Relaxed structures: C18H10F2N2O4

Hydrostatic pressure was applied to C18H10F2N2O4. The atoms and the lattice relaxed at each pressure.

C18H10F2N2O4 (P21/c), relaxed in r2SCAN+D3(BJ) (our DFT code):
{"group": "P2_1/c", "cell": {"a": 11.948, "b": 3.655, "c": 17.883, "beta": 117.88}, "sites": [["C", "4e", 0.0124, 0.1961, 0.0715], ["C", "4e", 0.1033, 0.5232, 0.4785], ["C", "4e", 0.1183, 0.1884, 0.0562], ["C", "4e", 0.269, 0.6094, 0.7778], ["C", "4e", 0.2706, 0.0149, 0.3507], ["C", "4e", 0.3799, 0.7423, 0.7777], ["C", "4e", 0.3855, 0.0111, 0.4261], ["C", "4e", 0.4933, 0.7489, 0.3505], ["C", "4e", 0.4979, 0.6227, 0.9259], ["F", "4e", 0.0246, 0.1168, 0.6399], ["H", "4e", 0.1813, 0.6134, 0.7194], ["H", "4e", 0.1864, 0.1128, 0.3522], ["H", "4e", 0.3109, 0.2481, 0.4982], ["H", "4e", 0.3726, 0.656, 0.2188], ["H", "4e", 0.4197, 0.1527, 0.1475], ["N", "4e", 0.3931, 0.125, 0.5004], ["O", "4e", 0.1948, 0.5325, 0.4627], ["O", "4e", 0.2202, 0.157, 0.6009]]}

C18H10F2N2O4 (P21/c), relaxed in SCAN+rVV10 (VASP):
{"group": "P2_1/c", "cell": {"a": 11.783, "b": 3.621, "c": 17.51, "beta": 117.83}, "sites": [["C", "4e", 0.0205, 0.1535, 0.0795], ["C", "4e", 0.0935, 0.027, 0.9693], ["C", "4e", 0.1172, 0.2, 0.0543], ["C", "4e", 0.2734, 0.563, 0.845], ["C", "4e", 0.2802, 0.7221, 0.7766], ["C", "4e", 0.387, 0.531, 0.9241], ["C", "4e", 0.3976, 0.6393, 0.2844], ["C", "4e", 0.4908, 0.1614, 0.1398], ["C", "4e", 0.4937, 0.1664, 0.5685], ["F", "4e", 0.0404, 0.1954, 0.6561], ["H", "4e", 0.1842, 0.039, 0.3406], ["H", "4e", 0.1952, 0.7486, 0.2151], ["H", "4e", 0.2871, 0.2399, 0.9823], ["H", "4e", 0.3959, 0.5113, 0.228], ["H", "4e", 0.3997, 0.0609, 0.1325], ["N", "4e", 0.3862, 0.1281, 0.4932], ["O", "4e", 0.1808, 0.0508, 0.9459], ["O", "4e", 0.2184, 0.125, 0.5963]]}

C18H10F2N2O4 (P21/c), at 2 GPa, relaxed in rVV10 (our DFT code) (doubtful):
{"group": "P2_1/c", "cell": {"a": 11.939, "b": 3.489, "c": 17.427, "beta": 117.18}, "sites": [["C", "4e", 0.0167, 0.1876, 0.077], ["C", "4e", 0.1005, 0.5203, 0.475], ["C", "4e", 0.1194, 0.1888, 0.0573], ["C", "4e", 0.2697, 0.63, 0.7735], ["C", "4e", 0.27, 0.0019, 0.3481], ["C", "4e", 0.3816, 0.7377, 0.2728], ["C", "4e", 0.3851, 0.0047, 0.4248], ["C", "4e", 0.4947, 0.734, 0.3467], ["C", "4e", 0.4984, 0.6288, 0.9239], ["F", "4e", 0.0315, 0.1294, 0.6509], ["H", "4e", 0.1821, 0.6432, 0.7143], ["H", "4e", 0.1849, 0.1, 0.3499], ["H", "4e", 0.3086, 0.2497, 0.499], ["H", "4e", 0.3746, 0.6309, 0.2123], ["H", "4e", 0.4179, 0.1352, 0.1518], ["N", "4e", 0.3924, 0.1233, 0.5013], ["O", "4e", 0.1918, 0.5325, 0.4571], ["O", "4e", 0.2226, 0.1483, 0.6013]]}
